Orthorhombic ZrTiPd2 from first principles

The starting structure is a calculated one from the Alexandria database (agm005699141).

How was it computed?
PBEsol: plane-wave DFT (our DFT code), gave the structure
HSE06: hybrid DFT (our DFT code), relaxed for itself
PET-OMat-S: machine-learned potential, relaxed for itself
r2SCAN: meta-GGA DFT (VASP), at the PBEsol geometry

Computing times, on virtual CPUs of a shared Intel Xeon server
Method | k-points | One run
PBEsol (our DFT code) | 7×7×8 | 3.1 min on 1 CPU
r2SCAN (VASP) | 7×7×8 | not given
MS-PBEl (VASP) | 7×7×8 | not given
HSE06 (our DFT code) | 6×6×7 | 2.3 min on 6 CPUs
PET-OMat-S | n/a | under 1 s on 1 CPU
PBEsol+DMFT (w2dynamics) | 8×8×8 | not given
One run is the wall time to compute the 8-atom cell from scratch, at fixed geometry with those k-points, plus any analysis of its bands, orbitals and charges, which differs between methods. DMFT's k-points and times are for primitive cells, which can have fewer atoms, and one run covers its bands and all the iterations of its loop.

HSE06 tends to make a metal's bands too wide and its moments too large, so a GGA is often nearer to measurement. The density of states is a broadened average over interpolated bands, and can be 20% or more from the value at the Fermi level itself.

Where are the atoms?
data_ZrTiPd2
_symmetry_space_group_name_H-M 'Cmcm'
_symmetry_Int_Tables_number 63
_cell_length_a 5.699
_cell_length_b 9.997
_cell_length_c 4.627
_cell_angle_alpha 90
_cell_angle_beta 90
_cell_angle_gamma 90
loop_
_atom_site_label
_atom_site_fract_x
_atom_site_fract_y
_atom_site_fract_z
Ti1 0 0.3619 0.25
Zr1 0 0.1551 0.75
Pd1 0.2547 0.0915 0.25

What does the calculation predict?
Method | Formation energy (eV/atom) | Volume per atom (Å³) | Bulk modulus (GPa) | Density of states at E_F (states/eV per atom)
PBEsol | −0.601 | 16.48 | n/a | 0.98
HSE06 | −0.651 | 16.85 | n/a | 0.70
PET-OMat-S | −0.582 | 17.15 | 135 | n/a
r2SCAN | n/a | n/a | n/a | 0.89

It has no band gap in PBEsol, and the states at the Fermi level are mainly Ti d and Zr d. It has none in HSE06 either. Dynamical mean-field theory (PBEsol+DMFT in w2dynamics; U = 5.1 eV and J = 0.7 eV on Pd d; U = 3.7 eV and J = 0.57 eV on Ti d) describes the paramagnet at 600 K. Such results depend on U and J. The paramagnet is a Fermi liquid. It has a mass enhancement of 1.2 and no large unscreened d moment.

What is known of its stability?
At 0 K, PET-OMat-S finds no imaginary vibration in a supercell of 64 atoms.